Computed properties of CaCdYZn (P4mm)

CaCdYZn was built from CaMgYZn (P4mm) by replacing Mg by Cd.

Method
Structure relaxed by r2SCAN in our DFT code. Relaxed separately: PBEsol (our DFT code).

Computing times, on virtual CPUs of a shared AMD EPYC server
Method | k-points | One run
r2SCAN (our DFT code) | 10×10×5 | 48 s on 1 CPU
PBEsol (our DFT code) | 10×10×5 | 19 s on 1 CPU
LAK (VASP) | 10×10×5 | not given
HSE06 (our DFT code) | 8×8×4 | 76 s on 2 CPUs
One run is the wall time to compute the 4-atom cell from scratch, at fixed geometry with those k-points, plus any analysis of its bands, orbitals and charges, which differs between methods.

The plasma energy is the unscreened one, from the bands' slopes on the Fermi surface, which was sampled on a fine grid of its own, and not on the k-mesh. It is not the plasmon's energy, which is shifted by transitions between bands. Among metals that have been measured, Drude fits to optical data mostly come within 10% of such values for simple and noble metals. They are up to about 40% lower for transition metals and their compounds, and lower still for strongly correlated ones. The mean over directions is a root mean square. The resistivity is only the part that phonons cause in a perfect, ordered crystal, by the Boltzmann equation with harmonic phonons and no thermal expansion. In tests, half of 74 compounds measured 1.1 to 2 times r2SCAN's value, or 1.2 to 2.1 times PBEsol's, in part from their defects. A quarter measured more, carbides often several times as much, and a few about a third less than was computed. The mean over directions is the inverse of the mean conductivity, and is near a polycrystal's value.

Structure
The crystal is tetragonal (P4mm). Its primitive cell in JSON:
{"lattice_angstrom": [[3.6874, 0.0, 0.0], [0.0, 3.6874, 0.0], [0.0, 0.0, 7.4018]], "species": ["Cd", "Ca", "Zn", "Y"], "fractional": [[0.5, 0.5, 0.7119], [0.0, 0.0, 0.9866], [0.5, 0.5, 0.2452], [0.0, 0.0, 0.4609]]}

Properties
Property | Method and value
Formation energy (eV/atom) | r2SCAN gives −0.357, PBEsol gives −0.326
Volume per atom (Å³) | r2SCAN gives 25.16, PBEsol gives 24.26
Resistivity from phonons at 300 K (mean over directions), in μΩ cm | r2SCAN gives 28.1, PBEsol gives 32.9
Drude plasma energy (mean over directions), in eV | r2SCAN gives 4.45, PBEsol gives 4.15

It has no band gap in r2SCAN. It has none in HSE06 either.

Stability
At 0 K, r2SCAN finds no imaginary vibration in a supercell of 128 atoms.